Trigonal CsNaLiAs from first principles

The starting structure is a calculated one from the Alexandria database (agm005192598).

How was it computed?
Structure relaxed by HSE06 in the program VASP. Also run on that structure: RPA@r2SCAN (VASP). Relaxed separately: r2SCAN (VASP).

Computing times, on virtual CPUs of a shared Intel Xeon server
Method | k-points | One run
HSE06 (VASP) | 5×5×5 | not given
r2SCAN (VASP) | 8×8×8 | not given
r2SCAN+D3(BJ) (GPAW) | 8×8×8 | 4.9 min on 2 CPUs
OFR2 (VASP) | 8×8×8 | not given
B3PW91 (VASP) | 4×4×4 | not given
RPA@r2SCAN (VASP) | n/a | not given
One run is the wall time to compute the 4-atom cell from scratch, at fixed geometry with those k-points, plus any analysis of its bands, orbitals and charges, which differs between methods. Semilocal runs correct the energies, forces and stresses of HSE06 (VASP) and B3PW91 (VASP) for a coarse k-mesh, and a single run's time leaves them out. The RPA's time for a cell covers about twenty starts of its program, on the primitive cell and several k-meshes, which count as one run.

The RPA's numerical error is about 5 meV per atom in a crystal with a clear gap and 15 in one without, or at times three times that, so it doesn't resolve smaller differences.

Where are the atoms?
The crystal is trigonal (R3m). Its primitive cell in POSCAR format:
CsNaLiAs
1.0
4.768 0 0
-2.384 -4.1292 0
0 2.7528 -6.6643
Li Na As Cs
1 1 1 1
Direct
0.4647 0.9295 0.3942
0.1764 0.3527 0.5291
0.7972 0.5943 0.3915
0.0001 0.0003 0.0004

What is known of its stability?
At 0 K, PBEsol in the program Quantum ESPRESSO finds no imaginary vibration at the zone centre, though the machine-learned potential PET-OMAD-S+D3(BJ) finds almost no stiffness against one strain.

What does the calculation predict?
Property | HSE06 | r2SCAN | RPA@r2SCAN
Band gap (eV) | 0.56 | 0.34 | n/a
Formation energy (eV/atom) | −0.502 | −0.573 | −0.561
Volume per atom (Å³) | 32.80 | 32.82 | n/a
Harmonic-mean electron mass (m_e) | n/a | 0.157 | n/a

In HSE06 the gap is nearly direct; the conduction edge is mainly As s and Cs s. The hybrid B3PW91 in the program VASP disagrees on the band gap, giving 0.99 eV. The machine-learned potential PET-OMAD-S+D3(BJ) disagrees on the volume per atom, giving 29.10 Å³.